Crystal record: In2Ga3P4As (Imm2)

The starting structure is that of GaP (F-43m), with 1/5 of the P replaced by As and 2/5 of the Ga replaced by In in one ordered arrangement.

How was it computed?
The geometry is from PBE (VASP, 450 eV cutoff) under symmetry constraints. Single-point runs followed with r2SCAN (VASP). Values from the machine-learned potential PET-OMat-S+D3(BJ) follow a separate relaxation.

Computing times, on virtual CPUs of a shared server
Method | k-points | One run
PBE (VASP) | 6×6×6 | 3.7 min on 4 CPUs
r2SCAN (VASP) | 6×6×6 | 6.7 min on 8 CPUs
PET-OMat-S+D3(BJ) | n/a | under 1 s on 1 CPU
One run is the wall time to compute the 10-atom cell from scratch, at fixed geometry with those k-points, plus any analysis of its bands, orbitals and charges, which differs between methods.

The formation energy's elemental references include orthorhombic P.

Where are the atoms?
The crystal is orthorhombic (Imm2). Its primitive cell in JSON:
{"lattice_angstrom": [[0.0, 0.0, -4.0493], [0.0, 4.0489, 0.0], [14.3841, -2.0245, -2.0247]], "species": ["P", "P", "P", "P", "Ga", "Ga", "Ga", "As", "In", "In"], "fractional": [[0.2428, 0.2572, 0.5145], [0.8508, 0.6492, 0.2984], [0.4587, 0.0413, 0.0826], [0.0508, 0.4492, 0.8984], [0.0045, 0.9955, 0.991], [0.597, 0.403, 0.8059], [0.1969, 0.8031, 0.6062], [0.6469, 0.8531, 0.7061], [0.797, 0.203, 0.4059], [0.4045, 0.5955, 0.1909]]}

What does the calculation predict?
Method | Band gap (eV) | Formation energy (eV/atom) | Volume per atom (Å³) | Bulk modulus (GPa)
PBE | 0.64 | −0.310 | 23.58 | n/a
PET-OMat-S+D3(BJ) | n/a | −0.277 | 22.80 | 70
r2SCAN | 1.09 | n/a | n/a | n/a

In PBE the gap is direct; the valence edge is mainly P p and As p; the conduction edge is mainly P s and Ga s.

What is known of its stability?
At 0 K, PET-OMat-S+D3(BJ) finds no imaginary vibration in a supercell of 40 atoms.